Relaxed structures: Na2ZnPH

Films of Na2ZnPH with (100) faces were cut to different thicknesses. Each has the bulk's composition, and bare surfaces. Indices refer to the conventional cell of the ordered crystal (P21/m). The in-plane lattice was held at the bulk's, and all atoms relaxed.

Na2ZnPH (P21/m), relaxed in r2SCAN+rVV10:
{"group": "P2_1/m", "cell": {"a": 6.23, "b": 3.988, "c": 7.051, "beta": 107.55}, "sites": [["H", "2e", 0.1592, 0.25, 0.1675], ["Na", "2e", 0.1115, 0.75, 0.376], ["Na", "2e", 0.2626, 0.75, 0.9543], ["P", "2e", 0.3623, 0.25, 0.6776], ["Zn", "2e", 0.428, 0.25, 0.3316]]}

The (100) surface of Na2ZnPH (P21/m), 6.0 Å film, relaxed in HSE06:
10
Lattice="4.0229 0 0 0 7.1321 0 0 0 17.6717" pbc="T T F"
Na 3.017 2.644 6.556
H 1.006 0.956 6.735
Na 3.017 6.251 7.469
P 1.006 4.151 8.022
Zn 1.006 1.554 8.359
Zn 3.017 3.667 9.312
P 3.017 1.071 9.65
Na 1.006 6.103 10.203
H 3.017 4.266 10.936
Na 1.006 2.578 11.115

The (100) surface of Na2ZnPH (P21/m), 6.0 Å film, relaxed in PBEsol:
10
Lattice="3.9774 0 0 0 7.0575 0 0 0 17.6717" pbc="T T F"
Na 2.983 2.595 6.562
H 0.994 0.919 6.771
Na 2.983 6.197 7.466
P 0.994 4.099 8.023
Zn 0.994 1.537 8.371
Zn 2.983 3.63 9.301
P 2.983 1.068 9.649
Na 0.994 6.027 10.206
H 2.983 4.248 10.901
Na 0.994 2.572 11.11

The (100) surface of Na2ZnPH (P21/m), 6.0 Å film, relaxed in r2SCAN:
10
Lattice="3.9999 0 0 0 7.1007 0 0 0 17.6717" pbc="T T F"
Na 3 2.609 6.572
H 1 0.94 6.763
Na 3 6.226 7.465
P 1 4.126 8.03
Zn 1 1.538 8.368
Zn 3 3.661 9.303
P 3 1.072 9.642
Na 1 6.073 10.207
H 3 4.259 10.909
Na 1 2.589 11.1

The (100) surface of Na2ZnPH (P21/m), 6.0 Å film, relaxed in r2SCAN+rVV10:
10
Lattice="3.9885 0 0 0 7.0513 0 0 0 17.6717" pbc="T T F"
Na 2.991 2.59 6.564
H 0.997 0.919 6.769
Na 2.991 6.189 7.459
P 0.997 4.101 8.024
Zn 0.997 1.53 8.372
Zn 2.991 3.633 9.3
P 2.991 1.062 9.647
Na 0.997 6.025 10.213
H 2.991 4.244 10.903
Na 0.997 2.573 11.107

The (100) surface of Na2ZnPH (P21/m), 12.0 Å film, relaxed in r2SCAN+rVV10:
20
Lattice="3.9885 0 0 0 7.0513 0 0 0 23.6497" pbc="T T F"
Na 2.991 2.577 6.576
H 0.997 0.916 6.806
Na 2.991 6.191 7.486
P 0.997 4.1 8.03
Zn 0.997 1.53 8.412
Zn 2.991 3.631 9.297
P 2.991 1.071 9.667
Na 0.997 5.983 10.269
H 2.991 4.286 10.888
Na 0.997 2.716 11.162
Na 2.991 0.558 12.488
H 0.997 6.039 12.762
Na 2.991 4.342 13.381
P 0.997 2.203 13.982
Zn 0.997 6.693 14.353
Zn 2.991 1.743 15.238
P 2.991 6.225 15.62
Na 0.997 4.134 16.163
H 2.991 2.357 16.843
Na 0.997 0.696 17.074

The (100) surface of Na2ZnPH (P21/m), 17.9 Å film, relaxed in HSE06:
30
Lattice="4.0229 0 0 0 7.1321 0 0 0 29.6276" pbc="T T F"
Na 3.017 2.632 6.54
H 1.006 0.955 6.749
Na 3.017 6.254 7.472
P 1.006 4.153 7.998
Zn 1.006 1.558 8.376
Zn 3.017 3.665 9.279
P 3.017 1.085 9.64
Na 1.006 6.057 10.244
H 3.017 4.318 10.891
Na 1.006 2.731 11.167
Na 3.017 0.57 12.469
H 1.006 6.133 12.763
Na 3.017 4.385 13.405
P 1.006 2.229 13.993
Zn 1.006 6.782 14.382
Zn 3.017 1.75 15.246
P 3.017 6.303 15.634
Na 1.006 4.147 16.222
H 3.017 2.399 16.864
Na 1.006 0.83 17.159
Na 3.017 5.802 18.46
H 1.006 4.215 18.736
Na 3.017 2.475 19.383
P 1.006 0.316 19.987
Zn 1.006 4.868 20.349
Zn 3.017 6.974 21.252
P 3.017 4.38 21.63
Na 1.006 2.278 22.156
H 3.017 0.445 22.879
Na 1.006 5.9 23.088

The (100) surface of Na2ZnPH (P21/m), 17.9 Å film, relaxed in PBEsol:
30
Lattice="3.9774 0 0 0 7.0575 0 0 0 29.6276" pbc="T T F"
Na 2.983 2.595 6.559
H 0.994 0.928 6.801
Na 2.983 6.21 7.484
P 0.994 4.109 8.013
Zn 0.994 1.551 8.403
Zn 2.983 3.635 9.284
P 2.983 1.09 9.659
Na 0.994 5.992 10.25
H 2.983 4.306 10.873
Na 0.994 2.728 11.173
Na 2.983 0.55 12.478
H 0.994 6.044 12.798
Na 2.983 4.351 13.414
P 0.994 2.197 13.988
Zn 0.994 6.712 14.391
Zn 2.983 1.731 15.236
P 2.983 6.246 15.639
Na 0.994 4.092 16.213
H 2.983 2.399 16.83
Na 0.994 0.836 17.15
Na 2.983 5.715 18.455
H 0.994 4.137 18.754
Na 2.983 2.451 19.378
P 0.994 0.296 19.969
Zn 0.994 4.808 20.343
Zn 2.983 6.892 21.225
P 2.983 4.334 21.615
Na 0.994 2.234 22.144
H 2.983 0.458 22.827
Na 0.994 5.848 23.069

The (100) surface of Na2ZnPH (P21/m), 17.9 Å film, relaxed in r2SCAN:
30
Lattice="3.9999 0 0 0 7.1007 0 0 0 29.6276" pbc="T T F"
Na 3 2.6 6.58
H 1 0.94 6.799
Na 3 6.231 7.491
P 1 4.128 8.031
Zn 1 1.542 8.406
Zn 3 3.66 9.297
P 3 1.084 9.661
Na 1 6.029 10.266
H 3 4.305 10.891
Na 1 2.728 11.164
Na 3 0.561 12.496
H 1 6.099 12.788
Na 3 4.37 13.407
P 1 2.215 13.996
Zn 1 6.742 14.387
Zn 3 1.753 15.241
P 3 6.28 15.631
Na 1 4.125 16.22
H 3 2.396 16.84
Na 1 0.833 17.131
Na 3 5.767 18.463
H 1 4.19 18.737
Na 3 2.466 19.362
P 1 0.311 19.967
Zn 1 4.835 20.331
Zn 3 6.953 21.221
P 3 4.367 21.597
Na 1 2.264 22.137
H 3 0.455 22.829
Na 1 5.895 23.048

The (100) surface of Na2ZnPH (P21/m), 17.9 Å film, relaxed in r2SCAN+rVV10:
30
Lattice="3.9885 0 0 0 7.0513 0 0 0 29.6276" pbc="T T F"
Na 2.991 2.577 6.595
H 0.997 0.916 6.824
Na 2.991 6.19 7.504
P 0.997 4.099 8.049
Zn 0.997 1.528 8.429
Zn 2.991 3.631 9.316
P 2.991 1.069 9.685
Na 0.997 5.981 10.288
H 2.991 4.286 10.907
Na 0.997 2.713 11.179
Na 2.991 0.55 12.504
H 0.997 6.042 12.791
Na 2.991 4.342 13.405
P 0.997 2.203 13.995
Zn 0.997 6.693 14.387
Zn 2.991 1.743 15.241
P 2.991 6.233 15.633
Na 0.997 4.094 16.223
H 2.991 2.394 16.837
Na 0.997 0.835 17.124
Na 2.991 5.723 18.448
H 0.997 4.15 18.72
Na 2.991 2.455 19.339
P 0.997 0.315 19.943
Zn 0.997 4.805 20.312
Zn 2.991 6.907 21.198
P 2.991 4.337 21.579
Na 0.997 2.246 22.123
H 2.991 0.469 22.804
Na 0.997 5.859 23.033
